Crystal record: ZrAgSi2 (P4/nmm)

This crystal was derived from ZrCuSi2 (P4/nmm) by replacing Cu by Ag.

Structure relaxed by PBEsol in the program VASP. Relaxed separately: the machine-learned potential PET-MAD-S 1.6.

Computing times, on virtual CPUs of a shared server
Method | k-points | One run
PBEsol (VASP) | 9×9×4 | 4.7 min on 1 CPU
PET-MAD-S 1.6 | n/a | under 1 s on 1 CPU
One run is the wall time to compute the 8-atom cell from scratch, at fixed geometry with those k-points, plus any analysis of its bands, orbitals and charges, which differs between methods.

The density of states is a broadened average over interpolated bands, and can be 20% or more from the value at the Fermi level itself.

The crystal is tetragonal, P4/nmm (No. 129, origin choice 1), with a = 3.774 Å, c = 9.287 Å. Its sites are Si 2c (0, 1/2, 0.203), 2b (0, 0, 1/2); Ag 2a (0, 0, 0); Zr 2c (1/2, 0, 0.276).

Property | PBEsol | PET-MAD-S 1.6
Formation energy (eV/atom) | −0.458 | −0.360
Volume per atom (Å³) | 16.53 | 17.21
Bulk modulus (GPa) | n/a | 118
Density of states at E_F (states/eV per atom) | 0.42 | n/a

It has no band gap in PBEsol, and the states at the Fermi level are mainly Zr d and Si p.

At 0 K, PET-MAD-S 1.6 finds no imaginary vibration in a supercell of 32 atoms.